Cu2PbSeTe2 (Cmc21)

This crystal was modelled from Cu2GeSeTe2 (Cmc21) by replacing Ge by Pb.

We optimised the atoms and lattice with plane-wave r2SCAN, keeping the symmetry. For comparison we relaxed it with PBEsol and the machine-learned potential PET-OMat-S.

Computing times, on virtual CPUs of a shared AMD EPYC server
Method | k-points | One run
r2SCAN | 5×5×5 | 3.3 min on 1 CPU
PBEsol | 5×5×5 | 2.2 min on 1 CPU
HISS | 3×3×3 | 2.9 min on 2 CPUs
HSE06 | 3×3×3 | 2.4 min on 2 CPUs
PET-OMat-S | n/a | under 1 s on 1 CPU
One run is the wall time to compute the 12-atom cell from scratch, at fixed geometry with those k-points, plus any analysis of its bands, orbitals and charges, which differs between methods.

The density of states is a broadened average over interpolated bands, and can be 20% or more from the value at the Fermi level itself.

The crystal is orthorhombic, Cmc21 (No. 36), with a = 12.908 Å, b = 7.330 Å, c = 7.128 Å. Its sites are Cu 8b (0.3359, 0.331, 0.499); Pb 4a (0, 0.669, 0.013); Se 4a (0, 0.709, 0.411); Te 8b (0.1869, 0.148, 0.354).

Property | r2SCAN | PBEsol | PET-OMat-S
Formation energy (eV/atom) | −0.177 | −0.076 | −0.149
Volume per atom (Å³) | 28.10 | 27.29 | 28.73
Bulk modulus (GPa) | n/a | 52 | 44
Density of states within 0.4 eV of E_F (states/eV per atom) | 0.64 | 0.63 | n/a
Shear modulus (GPa) | n/a | 9 | 9
Debye temperature from elasticity (K) | n/a | 128 | 130
Highest phonon at Γ (cm⁻¹) | n/a | 215 | 193

It has no band gap in r2SCAN, and the states at the Fermi level are mainly Te p and Cu d.

At 0 K, PBEsol finds no imaginary vibration at the zone centre.